Computed properties of Mg2Zn3O5 (R3m)

The starting structure is that of ZnO (F-43m), with 2/5 of the Zn replaced by Mg in one ordered arrangement.

We optimised the atoms and lattice with plane-wave PBE in our DFT code, keeping the symmetry. For comparison we relaxed it with the machine-learned potential MACE-MPA-0 and r2SCAN+rVV10 (our DFT code).

Computing times, on virtual CPUs of a shared Intel Xeon (Granite Rapids) server
Method | k-points | One run
PBE (our DFT code) | 9×9×9 | 2.1 min on 2 CPUs
mBJ (VASP) | 9×9×9 | not given
r2SCAN+rVV10 (our DFT code) | 9×9×9 | 61 s on 2 CPUs
MACE-MPA-0 | n/a | under 1 s on 1 CPU
One run is the wall time to compute the 10-atom cell from scratch, at fixed geometry with those k-points, plus any analysis of its bands, orbitals and charges, which differs between methods.

Formation energy (eV/atom): PBE gives −1.885, MACE-MPA-0 gives −2.038, r2SCAN+rVV10 gives −2.137
Bulk modulus (GPa): PBE gives 123, MACE-MPA-0 gives 124
Shear modulus (GPa): PBE gives 43, MACE-MPA-0 gives 45

Local-orbital revPBE+D3(BJ) in the program CP2K has no result, as it failed a test of convergence.

At 0 K, PBE finds no imaginary vibration at the zone centre.

The crystal is trigonal (R3m). Its primitive cell in extended XYZ format, in Å:
10
Lattice="-3.266 0 0 -1.633 2.8284 0 1.633 -0.9428 -13.2949" pbc="T T T"
O -1.633 0.943 -0.641
O -3.266 1.886 -3.313
O 0 0 -5.978
O -1.633 0.943 -8.66
O -3.266 1.886 -11.314
Mg 0 0 -0.018
Mg -1.633 0.943 -10.653
Zn -1.633 0.943 -2.639
Zn -3.266 1.886 -5.313
Zn 0 0 -7.975

Mg has 4 O at 1.99 to 2.00 Å; Zn has 4 O at 2.00 to 2.01 Å.